Tetragonal TiW8 from first principles

The starting structure is a calculated one from the Open Quantum Materials Database.

The geometry is from r2SCAN (VASP, 450 eV cutoff) under symmetry constraints. Values from the machine-learned potential PET-OMAD-S follow a separate relaxation.

Computing times, on virtual CPUs of a shared Intel Xeon server
Method | k-points | One run
r2SCAN (VASP) | 10×10×10 | not given
r2SCAN (GPAW) | 10×10×10 | 16 min on 8 CPUs
v2-sregTM (VASP) | 10×10×10 | not given
r2SCAN+rVV10 (VASP) | 10×10×10 | not given
PET-OMAD-S | n/a | under 1 s on 1 CPU
One run is the wall time to compute the 9-atom cell from scratch, at fixed geometry with those k-points, plus any analysis of its bands, orbitals and charges, which differs between methods.

The density of states is a broadened average over interpolated bands, and can be 20% or more from the value at the Fermi level itself.

The crystal is tetragonal (I4/mmm). Its primitive cell in fractional coordinates:
a, b, c = 3.165, 6.911, 6.911 Å; α, β, γ = 93.01°, 103.24°, 76.76°
Ti 0 0 0
W 0.6682 0 0.3363
W 0.3318 0 0.6637
W 0.3318 0.3363 0
W 0.6682 0.6637 0
W 0.6676 0.3324 0.6676
W 0.3324 0.6676 0.3324
W 0 0.6676 0.6676
W 0 0.3324 0.3324

Formation energy (eV/atom): r2SCAN gives −0.062, PET-OMAD-S gives −0.049
Volume per atom (Å³): r2SCAN gives 15.92, PET-OMAD-S gives 15.67
Bulk modulus (GPa): PET-OMAD-S gives 267
Density of states at E_F (states/eV per atom): r2SCAN gives 0.32

It has no band gap in r2SCAN, and the states at the Fermi level are mainly W d and W p.

At 0 K, PET-OMAD-S finds no imaginary vibration in a supercell of 18 atoms.